Relaxed structures: SnBiSbS4

One point defect at a time was put into a sheet of SnBiSbS4: Sb vacancy; Bi-on-Sb antisite. The perfect cell has 28 atoms. Its lattice was held, and the atoms relaxed.

A sheet of SnBiSbS4, relaxed in LDA (VASP):
28
Lattice="7.8706 0 0 -3.9353 6.8161 0 0 0 22.9782" pbc="T T F"
S 0 0 6.579
S 3.935 0 6.579
S -1.968 3.408 6.579
S 1.968 3.408 6.579
Sb 1.968 1.136 7.937
Sb 5.903 1.136 7.937
Sb 0 4.544 7.937
Sb 3.935 4.544 7.937
S 0 2.272 9.71
S 3.935 2.272 9.71
S -1.968 5.68 9.71
S 1.968 5.68 9.71
Sn 0 0 11.386
Sn 3.935 0 11.386
Sn -1.968 3.408 11.386
Sn 1.968 3.408 11.386
S 1.968 1.136 13.081
S 5.903 1.136 13.081
S 0 4.544 13.081
S 3.935 4.544 13.081
Bi 0 2.272 14.955
Bi 3.935 2.272 14.955
Bi -1.968 5.68 14.955
Bi 1.968 5.68 14.955
S 0 0 16.411
S 3.935 0 16.411
S -1.968 3.408 16.411
S 1.968 3.408 16.411

A neutral Sb vacancy in a sheet of SnBiSbS4, 28-atom cell, relaxed in r2SCAN (VASP):
27
Lattice="7.9967 0 0 -3.9983 6.9253 0 0 0 22.9782" pbc="T T F"
S -1.999 3.463 6.33
S 1.999 3.568 6.462
S 0.091 6.873 6.462
S 3.907 6.873 6.462
Sb 5.998 1.035 7.607
Sb 0.103 4.677 7.607
Sb 3.895 4.677 7.607
S 1.999 5.771 9.71
S -0.14 2.389 10.068
S 4.138 2.389 10.068
S -1.999 5.61 10.068
Sn 1.999 3.476 11.333
Sn 0.011 6.919 11.333
Sn 3.987 6.919 11.333
Sn -1.999 3.463 11.492
S 5.998 1.363 13.109
S -0.181 4.513 13.109
S 4.179 4.513 13.109
S 1.999 1.154 13.153
Bi -0.018 2.319 14.987
Bi 4.016 2.319 14.987
Bi -1.999 5.751 14.987
Bi 1.999 5.771 15.112
S -1.999 3.463 16.472
S 1.999 3.55 16.47
S 0.076 6.882 16.47
S 3.923 6.882 16.47

A neutral Sb vacancy in a sheet of SnBiSbS4, 28-atom cell, relaxed in PBEsol (GPAW):
27
Lattice="7.9067 0 0 -3.9534 6.8474 0 0 0 22.9782" pbc="T T F"
S -1.977 3.424 6.476
S 1.977 3.492 6.61
S 0.059 6.813 6.61
S 3.894 6.813 6.61
Sb 5.93 1.036 7.753
Sb 0.091 4.617 7.753
Sb 3.863 4.617 7.753
S 1.977 5.706 9.738
S -0.13 2.358 10.001
S 4.084 2.358 10.001
S -1.977 5.556 10.001
Sn 1.977 3.426 11.323
Sn 0.002 6.847 11.323
Sn 3.952 6.847 11.323
Sn -1.977 3.424 11.425
S 1.977 1.141 13.113
S 5.93 1.311 13.055
S -0.147 4.48 13.055
S 4.1 4.48 13.055
Bi -0.017 2.292 14.924
Bi 3.971 2.292 14.924
Bi -1.977 5.686 14.924
Bi 1.977 5.706 14.993
S -1.977 3.424 16.431
S 1.977 3.508 16.402
S 0.073 6.805 16.402
S 3.881 6.805 16.402

A neutral Sb vacancy in a sheet of SnBiSbS4, 28-atom cell, relaxed in LDA (VASP):
27
Lattice="7.8706 0 0 -3.9353 6.8161 0 0 0 22.9782" pbc="T T F"
S -1.968 3.408 6.533
S 1.968 3.449 6.688
S 0.036 6.796 6.688
S 3.9 6.796 6.688
Sb 5.903 1.044 7.812
Sb 0.08 4.59 7.812
Sb 3.855 4.59 7.812
S 1.968 5.68 9.761
S -0.122 2.343 9.985
S 4.058 2.343 9.985
S -1.968 5.539 9.985
Sn 0.001 0.001 11.32
Sn 3.934 0.001 11.32
Sn 1.968 3.406 11.32
Sn -1.968 3.408 11.403
S 5.903 1.297 13.028
S -0.139 4.464 13.028
S 4.074 4.464 13.028
S 1.968 1.136 13.089
Bi -0.015 2.281 14.892
Bi 3.95 2.281 14.892
Bi -1.968 5.663 14.892
Bi 1.968 5.68 14.935
S -1.968 3.408 16.395
S 1.968 3.492 16.361
S 0.073 6.774 16.361
S 3.862 6.774 16.361

A neutral Bi-on-Sb antisite in a sheet of SnBiSbS4, 28-atom cell, relaxed in r2SCAN (VASP):
28
Lattice="7.9967 0 0 -3.9983 6.9253 0 0 0 22.9782" pbc="T T F"
S -1.999 3.463 6.457
S 1.999 3.599 6.452
S 0.118 6.857 6.452
S 3.881 6.857 6.452
Sb 5.998 1.107 7.79
Sb 0.041 4.641 7.79
Sb 3.957 4.641 7.79
Bi 1.999 1.154 7.949
S 1.999 5.771 9.622
S 0.085 2.259 9.697
S 3.913 2.259 9.697
S -1.999 5.87 9.697
Sn 0.021 0.012 11.333
Sn 3.978 0.012 11.333
Sn 1.999 3.439 11.333
Sn -1.999 3.463 11.63
S 1.999 1.154 13.101
S 5.998 1.226 13.162
S -0.062 4.581 13.162
S 4.061 4.581 13.162
Bi -0.005 2.311 15.037
Bi 4.003 2.311 15.037
Bi -1.999 5.766 15.037
Bi 1.999 5.771 15.106
S -1.999 3.463 16.476
S 1.999 3.489 16.495
S 0.023 6.912 16.495
S 3.975 6.912 16.495

A neutral Bi-on-Sb antisite in a sheet of SnBiSbS4, 28-atom cell, relaxed in PBEsol (GPAW):
28
Lattice="7.9067 0 0 -3.9534 6.8474 0 0 0 22.9782" pbc="T T F"
S -1.977 3.424 6.535
S 1.977 3.532 6.504
S 0.093 6.794 6.504
S 3.86 6.794 6.504
Bi 1.977 1.141 7.912
Sb 5.93 1.121 7.889
Sb 0.017 4.575 7.889
Sb 3.936 4.575 7.889
S 0.02 2.271 9.71
S 3.934 2.271 9.71
S -1.977 5.729 9.71
S 1.977 5.706 9.693
Sn 0.005 0.003 11.38
Sn 3.949 0.003 11.38
Sn 1.977 3.418 11.38
Sn -1.977 3.424 11.461
S 1.977 1.141 13.105
S 5.93 1.162 13.107
S -0.018 4.555 13.107
S 3.971 4.555 13.107
Bi -0.001 2.283 14.99
Bi 3.955 2.283 14.99
Bi -1.977 5.705 14.99
Bi 1.977 5.706 15.004
S -1.977 3.424 16.447
S 1.977 3.434 16.448
S 0.009 6.842 16.448
S 3.944 6.842 16.448

A neutral Bi-on-Sb antisite in a sheet of SnBiSbS4, 28-atom cell, relaxed in LDA (VASP):
28
Lattice="7.8706 0 0 -3.9353 6.8161 0 0 0 22.9782" pbc="T T F"
S 1.968 3.513 6.531
S 0.091 6.764 6.531
S 3.844 6.764 6.531
S -1.968 3.408 6.564
Bi 1.968 1.136 7.926
Sb 5.903 1.12 7.918
Sb 0.014 4.552 7.918
Sb 3.921 4.552 7.918
S 0.012 2.265 9.723
S 3.923 2.265 9.723
S -1.968 5.694 9.723
S 1.968 5.68 9.713
Sn 0.002 0.001 11.387
Sn 3.934 0.001 11.387
Sn -1.968 3.408 11.438
Sn 1.968 3.406 11.387
S 1.968 1.136 13.095
S 5.903 1.149 13.091
S -0.011 4.538 13.091
S 3.947 4.538 13.091
Bi 0 2.272 14.964
Bi 3.936 2.272 14.964
Bi -1.968 5.68 14.964
Bi 1.968 5.68 14.973
S -1.968 3.408 16.422
S 1.968 3.415 16.422
S 0.006 6.812 16.422
S 3.929 6.812 16.422
